Relaxed structures: CoNi2Ge6

Biaxial strain was applied to CoNi2Ge6 in the (001) plane. Positive strain is tensile. The atoms and the rest of the lattice relaxed, so that the only stress is the imposed one.

CoNi2Ge6 (I4/mmm), relaxed in LDA (GPAW):
{"group": "I4/mmm", "cell": {"a": 3.951, "c": 16.73}, "sites": [["Co", "2a", 0, 0, 0], ["Ge", "4d", 0, 0.5, 0.25], ["Ge", "8g", 0, 0.5, 0.0818], ["Ni", "4e", 0, 0, 0.3329]]}

CoNi2Ge6 (I4/mmm), relaxed in PBEsol (CP2K):
{"group": "I4/mmm", "cell": {"a": 4.037, "c": 17.105}, "sites": [["Co", "2a", 0, 0, 0], ["Ge", "4d", 0, 0.5, 0.25], ["Ge", "8g", 0, 0.5, 0.0815], ["Ni", "4e", 0, 0, 0.333]]}

CoNi2Ge6 (I4/mmm), -1% biaxial strain in the (001) plane, relaxed in PBE (VASP):
{"group": "I4/mmm", "cell": {"a": 4.009, "c": 17.367}, "sites": [["Co", "2a", 0, 0, 0], ["Ge", "4d", 0, 0.5, 0.25], ["Ge", "8g", 0, 0.5, 0.0814], ["Ni", "4e", 0, 0, 0.3333]]}

CoNi2Ge6 (I4/mmm), -1% biaxial strain in the (001) plane, relaxed in PBEsol (CP2K):
{"group": "I4/mmm", "cell": {"a": 3.997, "c": 17.299}, "sites": [["Co", "2a", 0, 0, 0], ["Ge", "4d", 0, 0.5, 0.25], ["Ge", "8g", 0, 0.5, 0.0814], ["Ni", "4e", 0, 0, 0.3331]]}

CoNi2Ge6 (I4/mmm), -0.5% biaxial strain in the (001) plane, relaxed in PBE (VASP):
{"group": "I4/mmm", "cell": {"a": 4.03, "c": 17.259}, "sites": [["Co", "2a", 0, 0, 0], ["Ge", "4d", 0, 0.5, 0.25], ["Ge", "8g", 0, 0.5, 0.0814], ["Ni", "4e", 0, 0, 0.3332]]}

CoNi2Ge6 (I4/mmm), -0.5% biaxial strain in the (001) plane, relaxed in PBEsol (CP2K):
{"group": "I4/mmm", "cell": {"a": 4.017, "c": 17.2}, "sites": [["Co", "2a", 0, 0, 0], ["Ge", "4d", 0, 0.5, 0.25], ["Ge", "8g", 0, 0.5, 0.0814], ["Ni", "4e", 0, 0, 0.3331]]}

CoNi2Ge6 (I4/mmm), +0.5% biaxial strain in the (001) plane, relaxed in PBE (VASP):
{"group": "I4/mmm", "cell": {"a": 4.07, "c": 17.058}, "sites": [["Co", "2a", 0, 0, 0], ["Ge", "4d", 0, 0.5, 0.25], ["Ge", "8g", 0, 0.5, 0.0816], ["Ni", "4e", 0, 0, 0.333]]}

CoNi2Ge6 (I4/mmm), +0.5% biaxial strain in the (001) plane, relaxed in PBEsol (CP2K):
{"group": "I4/mmm", "cell": {"a": 4.057, "c": 17.012}, "sites": [["Co", "2a", 0, 0, 0], ["Ge", "4d", 0, 0.5, 0.25], ["Ge", "8g", 0, 0.5, 0.0816], ["Ni", "4e", 0, 0, 0.3328]]}

CoNi2Ge6 (I4/mmm), +1% biaxial strain in the (001) plane, relaxed in PBE (VASP):
{"group": "I4/mmm", "cell": {"a": 4.09, "c": 16.965}, "sites": [["Co", "2a", 0, 0, 0], ["Ge", "4d", 0, 0.5, 0.25], ["Ge", "8g", 0, 0.5, 0.0816], ["Ni", "4e", 0, 0, 0.3329]]}

CoNi2Ge6 (I4/mmm), +1% biaxial strain in the (001) plane, relaxed in LDA (GPAW):
{"group": "I4/mmm", "cell": {"a": 3.991, "c": 16.531}, "sites": [["Co", "2a", 0, 0, 0], ["Ge", "4d", 0, 0.5, 0.25], ["Ge", "8g", 0, 0.5, 0.0819], ["Ni", "4e", 0, 0, 0.3327]]}

CoNi2Ge6 (I4/mmm), +1% biaxial strain in the (001) plane, relaxed in PBEsol (CP2K):
{"group": "I4/mmm", "cell": {"a": 4.078, "c": 16.923}, "sites": [["Co", "2a", 0, 0, 0], ["Ge", "4d", 0, 0.5, 0.25], ["Ge", "8g", 0, 0.5, 0.0816], ["Ni", "4e", 0, 0, 0.3327]]}

CoNi2Ge6 (I4/mmm), +1% biaxial strain in the (001) plane, other dimensions held, relaxed in PBE (VASP):
{"group": "I4/mmm", "cell": {"a": 4.09, "c": 17.155}, "sites": [["Co", "2a", 0, 0, 0], ["Ge", "4d", 0, 0.5, 0.25], ["Ge", "8g", 0, 0.5, 0.0815], ["Ni", "4e", 0, 0, 0.333]]}

CoNi2Ge6 (I4/mmm), +1% biaxial strain in the (001) plane, other dimensions held, relaxed in PBEsol (CP2K):
{"group": "I4/mmm", "cell": {"a": 4.078, "c": 17.105}, "sites": [["Co", "2a", 0, 0, 0], ["Ge", "4d", 0, 0.5, 0.25], ["Ge", "8g", 0, 0.5, 0.0815], ["Ni", "4e", 0, 0, 0.333]]}
